Relaxed structures: GeSi5N8

One point defect at a time was put into GeSi5N8: N vacancy (site 1 of 8); N vacancy (site 8 of 8); Si vacancy (site 4 of 5). The perfect cell has 28 atoms. Its lattice was held, and the atoms relaxed.

A neutral N vacancy (site 1 of 8) in GeSi5N8 (Pm), 28-atom cell, spin-polarized, relaxed in PBE (GPAW):
27
Lattice="0 -5.9301 0 7.7424 0 0.0068 -3.8653 2.965 6.7407" pbc="T T T"
N 5.338 -2.965 0.044
N 5.44 0 0.14
Ge 5.353 -4.438 1.179
Ge 5.353 -1.493 1.179
Si 2.256 -4.445 1.548
Si 2.256 -1.485 1.548
N 1.425 0 1.943
N 1.408 -2.965 2.006
N 3.85 -4.441 2.27
N 3.85 -1.489 2.27
N -0.949 -4.465 2.402
N -0.949 -1.465 2.402
Si -0.151 -2.965 2.809
Si -0.057 0 2.903
Si 4.049 -1.486 4.006
Si 4.049 1.486 4.006
N 4.863 -2.965 4.545
N -0.007 -2.965 4.555
N 2.412 -1.493 4.637
N 4.805 0 4.571
N 2.412 1.493 4.637
Si 1.509 0 4.977
Si 1.631 -2.965 5.158
Si -1.45 -2.965 5.574
Si -1.486 0 5.576
N -1.466 -1.489 6.537
N -1.466 1.489 6.537

A neutral N vacancy (site 8 of 8) in GeSi5N8 (Pm), 28-atom cell, spin-polarized, relaxed in PBE (GPAW):
27
Lattice="0 -5.9301 0 7.7424 0 0.0068 -3.8653 2.965 6.7407" pbc="T T T"
N 5.352 -2.965 0.147
Ge 5.278 -4.57 1.094
Ge 5.278 -1.36 1.094
Si 2.229 -4.448 1.576
Si 2.229 -1.482 1.576
N 1.38 -2.965 2.022
N 1.385 0 2.015
N -1.006 -4.46 2.305
N 3.815 -4.441 2.293
N -1.006 -1.47 2.305
N 3.815 -1.489 2.293
Si -0.225 -2.965 2.745
Si -0.198 0 2.779
Si 4.11 -1.48 4.006
Si 4.11 1.48 4.006
N -0.015 -2.965 4.52
N 4.909 -2.965 4.544
N 0.011 0 4.517
N 4.918 0 4.55
N 2.481 -1.489 4.714
N 2.481 1.489 4.714
Si 1.623 -2.965 5.083
Si 1.624 0 5.176
Si -1.42 -2.965 5.583
Si -1.386 0 5.58
N -1.418 -1.487 6.553
N -1.418 1.487 6.553

A neutral Si vacancy (site 4 of 5) in GeSi5N8 (Pm), 28-atom cell, spin-polarized, relaxed in PBE (GPAW):
27
Lattice="0 -5.9301 0 7.7424 0 0.0068 -3.8653 2.965 6.7407" pbc="T T T"
N 5.366 -2.965 0.073
N 5.359 0 0.131
Ge 5.339 -4.441 1.183
Ge 5.339 -1.489 1.183
Si 2.219 -4.462 1.555
Si 2.219 -1.468 1.555
N 1.435 -2.965 2.031
N 1.507 0 2.077
N -0.972 -4.37 2.299
N 3.83 -4.428 2.266
N -0.972 -1.56 2.299
N 3.83 -1.502 2.266
Si -0.13 -2.965 2.795
Si 4.075 -1.489 3.991
Si 4.075 1.489 3.991
N -0.002 -2.965 4.545
N 4.892 -2.965 4.518
N 4.857 0 4.519
N 2.458 -1.494 4.668
N -0.033 0 4.651
N 2.458 1.494 4.668
Si 1.632 0 5.07
Si 1.637 -2.965 5.158
Si -1.442 -2.965 5.574
Si -1.492 0 5.572
N -1.508 -1.484 6.53
N -1.508 1.484 6.53
